Relaxed structures: CdZn7S6Se2

One point defect at a time was put into CdZn7S6Se2: S vacancy (site 1 of 6); Zn vacancy (site 5 of 7); Zn vacancy (site 7 of 7). The perfect cell has 32 atoms. Its lattice was held, and the atoms relaxed.

CdZn7S6Se2 (P1), relaxed in r2SCAN:
32
Lattice="0 7.7797 0 -1.7315 -3.8899 6.5482 13.1981 -1.9449 -0.0014" pbc="T T T"
Se 2.42 0 0.625
Se 2.42 3.89 0.625
Zn 9.528 -1.945 1.392
Zn 9.528 1.945 1.392
Zn 6.227 0 1.566
Zn 6.227 3.89 1.566
Zn 2.804 1.945 2.015
Zn 2.804 5.835 2.015
S 11.77 -1.945 2.091
S 11.77 1.945 2.091
S 8.472 0 2.212
S 8.472 3.89 2.212
Se 5.175 -1.945 2.575
Se 5.175 1.945 2.575
Zn 12.326 -3.89 3.277
Zn 12.326 0 3.277
S 1.425 -1.945 3.903
S 1.425 1.945 3.903
Zn 8.572 -3.89 4.572
Zn 8.572 0 4.572
Zn 5.364 -1.945 5.011
Zn 5.364 1.945 5.011
S 10.846 -3.89 5.06
Zn 2.016 0 5.119
S 10.846 -0.001 5.06
Zn 2.016 3.89 5.119
S 7.631 -1.945 5.561
S 7.631 1.945 5.561
S 4.283 -3.89 5.783
S 4.283 0 5.783
Cd 11.372 -1.946 6.523
Cd 11.372 1.944 6.523

CdZn7S6Se2 (P1), relaxed in PBEsol:
32
Lattice="0 7.7322 0 -1.7193 -3.8661 6.5015 13.113 -1.933 0.0007" pbc="T T T"
Se 2.401 0 0.618
Se 2.401 3.866 0.618
Zn 9.468 -1.933 1.384
Zn 9.468 1.933 1.384
Zn 6.188 0 1.552
Zn 6.188 3.866 1.552
Zn 2.781 1.933 2.002
Zn 2.781 5.799 2.002
S 11.697 -1.933 2.079
S 11.697 1.933 2.079
S 8.418 0 2.198
S 8.418 3.866 2.198
Se 5.141 -1.933 2.557
Se 5.141 1.933 2.557
Zn -0.862 -1.933 3.255
Zn -0.862 1.933 3.255
S 1.415 -1.933 3.878
S 1.415 1.933 3.878
Zn 8.515 -3.866 4.541
Zn 8.515 0 4.541
S 10.777 -3.867 5.029
Zn 5.333 -1.933 4.978
S 10.777 -0.001 5.029
Zn 5.333 1.933 4.978
Zn 2.006 0 5.08
Zn 2.006 3.866 5.08
S 7.585 -1.933 5.524
S 7.585 1.933 5.524
S 4.257 -3.866 5.739
S 4.257 0 5.739
Cd 11.297 -1.934 6.479
Cd 11.297 1.932 6.479

A neutral S vacancy (site 1 of 6) in CdZn7S6Se2 (P1), 32-atom cell, relaxed in r2SCAN:
31
Lattice="0 7.7797 0 -1.7315 -3.8899 6.5482 13.1981 -1.9449 -0.0014" pbc="T T T"
Se 2.428 0.007 0.645
Se 2.124 3.896 0.614
Cd 12.47 1.916 0.704
Zn 9.52 -1.95 1.324
Zn 9.818 1.926 1.259
Zn 6.282 0.019 1.529
Zn 6.312 3.866 1.542
S 11.805 -1.946 1.999
Zn 2.792 2.011 1.969
Zn 2.81 5.782 1.96
S 8.564 0.044 2.124
S 8.585 3.827 2.126
Se 5.201 -1.955 2.5
Se 5.175 1.952 2.528
Zn -0.836 1.716 3.439
Zn -0.809 -1.64 3.503
S 1.45 -1.933 3.913
S 1.43 1.954 3.91
Zn 8.621 -3.893 4.486
Zn 8.629 -0.005 4.486
Zn 5.348 -1.934 4.945
Zn 5.373 1.936 4.967
S 10.857 -3.784 5.141
S 10.862 -0.133 5.129
Zn 1.941 0.013 5.226
Zn 2.016 3.894 5.156
S 7.623 -1.946 5.427
S 7.658 1.937 5.487
S 4.297 -3.889 5.742
S 4.251 0.002 5.763
Cd 11.43 1.925 6.385

A neutral S vacancy (site 1 of 6) in CdZn7S6Se2 (P1), 32-atom cell, relaxed in PBEsol:
31
Lattice="0 7.7322 0 -1.7193 -3.8661 6.5015 13.113 -1.933 0.0007" pbc="T T T"
Se 2.409 0.002 0.64
Se 2.096 3.869 0.605
Cd 12.4 1.918 0.716
Zn 9.464 -1.934 1.316
Zn 9.743 1.922 1.253
Zn 6.246 0.02 1.518
Zn 6.274 3.842 1.53
Zn 2.79 5.739 1.949
S 11.731 -1.933 1.976
Zn 2.769 1.997 1.956
S 8.514 0.05 2.114
S 8.534 3.807 2.116
Se 5.172 -1.943 2.484
Se 5.14 1.94 2.51
Zn -0.815 -1.668 3.444
Zn -0.832 1.709 3.41
S 1.439 -1.93 3.882
S 1.423 1.938 3.884
Zn 8.572 -3.869 4.464
Zn 8.579 0 4.461
Zn 5.315 -1.921 4.916
Zn 5.338 1.922 4.935
S 10.793 -3.737 5.119
S 10.796 -0.141 5.113
Zn 2.003 3.867 5.116
Zn 1.921 0.005 5.18
S 7.581 -1.931 5.396
S 7.61 1.928 5.45
S 4.272 -3.866 5.701
S 4.221 0 5.721
Cd 11.356 1.924 6.331

A neutral Zn vacancy (site 5 of 7) in CdZn7S6Se2 (P1), 32-atom cell, spin-polarized, relaxed in r2SCAN:
31
Lattice="0 7.7797 0 -1.7315 -3.8899 6.5482 13.1981 -1.9449 -0.0014" pbc="T T T"
Cd -0.005 0.025 0.043
Cd -0.003 3.862 0.036
Se 2.516 0.085 0.701
Se 2.52 3.801 0.702
Zn 9.496 -1.94 1.355
Zn 9.542 1.942 1.383
Zn 6.215 0.03 1.523
Zn 6.217 3.861 1.52
Zn 2.826 5.833 2.008
S 11.739 -1.93 2.098
S 11.773 1.931 2.111
S 8.46 0.011 2.216
S 8.463 3.88 2.203
Se 5.026 1.948 2.434
Se 5.207 -1.945 2.542
Zn 12.314 -3.884 3.277
Zn 12.308 -0.005 3.349
S 1.423 -1.942 3.891
S 1.337 1.942 4.036
Zn 8.587 -3.891 4.57
Zn 8.583 0.001 4.589
Zn 5.306 1.948 4.885
Zn 5.373 -1.946 4.977
S 10.862 -3.893 5.09
Zn 2.006 0.002 5.119
Zn 2 3.887 5.114
S 10.844 0.001 5.152
S 7.584 1.949 5.509
S 7.636 -1.95 5.556
S 4.287 -3.89 5.736
S 4.292 0.002 5.733

A neutral Zn vacancy (site 5 of 7) in CdZn7S6Se2 (P1), 32-atom cell, spin-polarized, relaxed in PBEsol (doubtful):
31
Lattice="0 7.7322 0 -1.7193 -3.8661 6.5015 13.113 -1.933 0.0007" pbc="T T T"
Cd 0.024 0.019 0.04
Cd 0.027 3.843 0.037
Se 2.508 3.709 0.749
Se 2.502 0.155 0.75
Zn 9.447 -1.929 1.345
Zn 9.484 1.93 1.369
Zn 6.181 0.055 1.519
Zn 6.181 3.812 1.517
Zn 2.771 5.8 1.965
S 11.677 -1.919 2.078
S 11.703 1.92 2.089
S 8.413 0.009 2.2
S 8.414 3.859 2.188
Se 4.946 1.935 2.417
Se 5.153 -1.933 2.511
Zn 12.244 -3.86 3.257
Zn -0.848 1.928 3.318
S 1.412 -1.931 3.878
S 1.38 1.931 3.915
Zn 8.532 -3.867 4.543
Zn 8.539 0 4.558
Zn 5.278 1.936 4.847
Zn 5.315 -1.934 4.941
S 10.796 -3.868 5.064
Zn 1.948 0.034 5.1
S 10.798 -0.001 5.114
Zn 1.941 3.831 5.101
S 7.578 -1.935 5.509
S 7.543 1.935 5.473
S 4.243 -3.87 5.695
S 4.247 0.005 5.693

A neutral Zn vacancy (site 7 of 7) in CdZn7S6Se2 (P1), 32-atom cell, relaxed in r2SCAN:
31
Lattice="0 7.7797 0 -1.7315 -3.8899 6.5482 13.1981 -1.9449 -0.0014" pbc="T T T"
Se 2.4 -0.011 0.622
Se 2.4 3.9 0.619
Zn 9.564 -1.93 1.402
Zn 9.567 1.929 1.398
Zn 6.234 0.002 1.565
Zn 6.254 3.886 1.559
Zn 2.761 1.946 2.024
S 11.749 -1.939 2.109
S 11.75 1.937 2.105
Zn 2.764 5.832 2.078
S 8.459 0.001 2.227
S 8.479 3.888 2.207
Se 5.173 -1.951 2.561
Se 5.153 1.949 2.568
Zn 12.281 0.002 3.242
S 1.455 -1.945 3.928
S 1.413 1.946 3.922
Zn 8.644 -3.888 4.589
Zn 8.592 -0.001 4.588
S 10.907 -3.889 4.927
Zn 5.366 -1.947 5.006
Zn 5.378 1.946 5.012
Zn 2.018 -0.045 5.092
S 10.863 0.002 5.1
Zn 2.018 3.935 5.093
S 7.634 -1.951 5.553
S 7.641 1.951 5.556
S 4.298 -3.896 5.791
S 4.299 0.005 5.785
Cd 11.309 -5.754 6.533
Cd 11.309 -2.021 6.53

A neutral Zn vacancy (site 7 of 7) in CdZn7S6Se2 (P1), 32-atom cell, relaxed in PBEsol:
31
Lattice="0 7.7322 0 -1.7193 -3.8661 6.5015 13.113 -1.933 0.0007" pbc="T T T"
Se 2.376 -0.013 0.613
Se 2.376 3.878 0.611
Zn 9.512 -1.919 1.395
Zn 9.514 1.918 1.392
Zn 6.216 3.863 1.545
Zn 6.198 0.001 1.552
Zn 2.736 1.934 2.01
S 11.684 -1.953 2.114
S 11.685 1.953 2.112
Zn 2.736 5.797 2.07
S 8.411 0.001 2.212
S 8.427 3.865 2.193
Se 5.133 -1.939 2.542
Se 5.118 1.937 2.548
Zn 12.198 0.002 3.211
S 1.41 -1.933 3.898
S 1.398 1.934 3.898
Zn 8.599 -3.865 4.559
Zn 8.543 -0.001 4.558
S 10.86 -3.864 4.874
Zn 5.339 -1.936 4.973
Zn 5.349 1.934 4.978
Zn 2.005 -0.047 5.051
S 10.801 0.002 5.074
Zn 2.005 3.913 5.052
S 7.594 -1.941 5.517
S 7.599 1.94 5.519
S 4.269 -3.871 5.745
S 4.271 0.003 5.739
Cd 11.224 -5.708 6.491
Cd 11.224 -2.018 6.49
